Dy6Ni2Sn (Immm)

The starting structure is Materials Project mp-1106355.

Method
VASP relaxed the atoms and the lattice in PBE, with PBE PAW potentials (Ni_pv, Sn_d, Dy_3), a 520 eV cutoff, Gaussian smearing of 0.1 eV and 4×4×4 k-points along the computed cell's own vectors. The spins are collinear and spin–orbit coupling is left out, so no moment has an orbital part. An atom's moment is the part within a sphere round it, so the atoms' moments needn't add up to the cell's.

Computing times, on virtual CPUs of a shared Intel Xeon server
Method | k-points | Work | Runs | Total CPU time
PBE (VASP) | 4×4×4 | 1 cell of 18 atoms, relaxed | 5 | 7.7 h
A total includes any relaxation, mostly from another method's geometry, and further runs for band edges, spin states, other properties or references, whose cells and meshes can differ.

The 4f electrons of Dy are frozen in the core, as in Dy³⁺, so no computed moment includes theirs. By Hund's rules the free ion has 10 μB, from spin and orbit together, and a crystal's field can lower that. The PBE formation energy is against the pure elements, each relaxed by the same method, and has no fitted corrections. In a test on known compounds, such values lay typically 0.05 eV per atom from measured enthalpies, and over 0.18 in one case of ten. It doesn't show whether the crystal is stable against other compounds.

Structure
The crystal is orthorhombic (Immm). Its 18-atom cell in fractional coordinates:
a, b, c = 8.414, 8.414, 8.414 Å; α, β, γ = 113.25°, 109.51°, 105.74°
Ni 0.6498 0.5 0.1498
Ni 0.3502 0.5 0.8502
Ni 0.8771 0.8771 0
Ni 0.1229 0.1229 0
Sn 0 0.5 0.5
Sn 0.5 0 0.5
Dy 0.0288 0.7326 0.2962
Dy 0.9712 0.2674 0.7038
Dy 0.5637 0.2674 0.2962
Dy 0.4363 0.7326 0.7038
Dy 0.6747 0.8651 0.1905
Dy 0.3253 0.5158 0.1905
Dy 0.3253 0.1349 0.8095
Dy 0.6747 0.4842 0.8095
Dy 0.1823 0.2078 0.3902
Dy 0.8177 0.2078 0.0255
Dy 0.1823 0.7922 0.9745
Dy 0.8177 0.7922 0.6098

Spin moments in μB, without the 4f electrons of Dy, in the same order of atoms:
PBE: 0.00 0.00 0.00 0.00 0.00 0.00 0.00 0.00 0.00 0.00 0.00 0.00 0.00 0.00 0.00 0.00 0.00 0.00

Results
Property | Method and value
Net spin moment of the 18-atom cell, without the 4f electrons of Dy | PBE gives 0.00 μB
Formation energy | PBE gives −0.413 eV/atom
Volume | PBE gives 25.37 Å³ per atom

In PBE the state given has no atom with a moment of 0.1 μB or more, and no gap or one of under 0.1 eV. Its spins started with sizes of 1.5 μB on Ni. The crystal was first relaxed from a start with parallel spins, and two other patterns of signs were then tried at that geometry. Both ended with much the same moments as the first. An order that wasn't tried may lie lower. The relaxation kept the symmetry of the atoms and their starting spins. Any distortions of under 0.02 Å were then averaged out.